Orthorhombic Sc4In3N7 from first principles

The starting structure is that of ScN (Fm-3m), with 3/7 of the Sc replaced by In in one ordered arrangement.

Structure relaxed by r2SCAN in a DFT program. Also run on that structure: the hybrid HSE06.

Computing times, on virtual CPUs of a shared AMD EPYC server
Method | k-points | One run
r2SCAN | 8×8×8 | 2.1 min on 1 CPU
r2SCAN+D3(BJ)-ATM | 8×8×8 | 98 s on 1 CPU
HSE06 | 5×5×5 | 1.8 min on 4 CPUs
HISS | 5×5×5 | 97 s on 4 CPUs
One run is the wall time to compute the 14-atom cell from scratch, at fixed geometry with those k-points, plus any analysis of its bands, orbitals and charges, which differs between methods.

For the thermal conductivity, force constants were fitted to randomly displaced supercells, with k-meshes of their own, for the phonons' Boltzmann equation with three-phonon, four-phonon and isotope scattering. The crystal is perfect, ordered and at its 0 K volume, and conduction and scattering by electrons are left out. With r2SCAN or PBEsol, half of about 90 measured crystals came within a fifth and nine in ten within a factor of 2, not counting the softest and most anharmonic, for which no value is given. Heat that tunnels between modes is added, by Wigner's formula. A random alloy can conduct several times less than an ordered one, and tens of times less if its masses differ widely. A learned potential lacks long-range dipole forces, and is typically 10 to 25% from DFT.

{"space_group": "Immm (No. 71)", "abc_angstrom": [3.243, 4.574, 22.494], "angles": [90, 90, 90], "sites": [["N", "2d", 0, 0.5, 0], ["N", "4j", 0.5, 0, 0.0748], ["N", "4j", 0, 0.5, 0.1385], ["N", "4j", 0.5, 0, 0.2131], ["Sc", "4i", 0, 0, 0.4287], ["Sc", "4i", 0, 0, 0.1423], ["In", "2a", 0, 0, 0], ["In", "4i", 0, 0, 0.2871]]}

Band gap (eV): r2SCAN gives 1.84, HSE06 gives 2.59
Formation energy (eV/atom): r2SCAN gives −1.191
Volume per atom (Å³): r2SCAN gives 11.92
Mean lattice thermal conductivity at 300 K (W/(m K)): r2SCAN gives 11.7

In r2SCAN the gap is direct; the valence edge is mainly N p; the conduction edge is mainly Sc d.

At 0 K, r2SCAN finds no imaginary vibration at the zone centre.